Relaxed structures: GaIn3N2Sb2

In GaIn3N2Sb2, every N atom was replaced by P or As. Each began in the structure of GaIn3N2Sb2, and the atoms and the lattice relaxed within its symmetry.

GaIn3N2Sb2 (Pm), relaxed in r2SCAN+rVV10 (VASP):
{"group": "Pm", "cell": {"a": 5.799, "b": 3.251, "c": 8.888, "beta": 91.67}, "sites": [["Ga", "1a", 0.0279, 0, 0.7853], ["In", "1a", 0.412, 0, 0.072], ["In", "1b", 0.5273, 0.5, 0.7143], ["In", "1b", 0.9318, 0.5, 0.4369], ["N", "1a", 0.3617, 0, 0.8223], ["N", "1b", 0.9039, 0.5, 0.6917], ["Sb", "1a", 0.9098, 0, 0.0814], ["Sb", "1b", 0.4259, 0.5, 0.3961]]}

GaIn3N2Sb2 (Pm), relaxed in rev-vdW-DF2 (VASP):
{"group": "Pm", "cell": {"a": 5.849, "b": 3.275, "c": 8.971, "beta": 91.57}, "sites": [["Ga", "1a", 0.0247, 0, 0.7875], ["In", "1a", 0.4163, 0, 0.0678], ["In", "1b", 0.5231, 0.5, 0.7113], ["In", "1b", 0.9344, 0.5, 0.44], ["N", "1a", 0.359, 0, 0.8198], ["N", "1b", 0.9008, 0.5, 0.6948], ["Sb", "1a", 0.9138, 0, 0.0852], ["Sb", "1b", 0.4283, 0.5, 0.3936]]}

GaIn3P2Sb2 (Pm), relaxed in rev-vdW-DF2 (VASP):
{"group": "Pm", "cell": {"a": 7.077, "b": 4.303, "c": 7.596, "beta": 90.33}, "sites": [["Ga", "1a", 0.0192, 0, 0.8174], ["In", "1a", 0.4786, 0, 0.1352], ["In", "1b", 0.5209, 0.5, 0.6885], ["In", "1b", 0.9782, 0.5, 0.3619], ["P", "1a", 0.3628, 0, 0.8169], ["P", "1b", 0.8917, 0.5, 0.6925], ["Sb", "1a", 0.8753, 0, 0.1444], ["Sb", "1b", 0.3738, 0.5, 0.3432]]}

GaIn3As2Sb2 (Pm), relaxed in r2SCAN+rVV10 (VASP):
{"group": "Pm", "cell": {"a": 7.177, "b": 4.357, "c": 7.624, "beta": 90.22}, "sites": [["As", "1a", 0.3603, 0, 0.8214], ["As", "1b", 0.8885, 0.5, 0.6883], ["Ga", "1a", 0.0128, 0, 0.823], ["In", "1a", 0.4861, 0, 0.1439], ["In", "1b", 0.515, 0.5, 0.6835], ["In", "1b", 0.9865, 0.5, 0.3523], ["Sb", "1a", 0.8759, 0, 0.147], ["Sb", "1b", 0.3754, 0.5, 0.3406]]}

GaIn3As2Sb2 (Pm), relaxed in rev-vdW-DF2 (VASP):
{"group": "Pm", "cell": {"a": 7.245, "b": 4.4, "c": 7.702, "beta": 90.22}, "sites": [["As", "1a", 0.361, 0, 0.8211], ["As", "1b", 0.889, 0.5, 0.6885], ["Ga", "1a", 0.0126, 0, 0.8235], ["In", "1a", 0.4857, 0, 0.1438], ["In", "1b", 0.5155, 0.5, 0.6828], ["In", "1b", 0.986, 0.5, 0.3524], ["Sb", "1a", 0.8756, 0, 0.1474], ["Sb", "1b", 0.3749, 0.5, 0.3405]]}
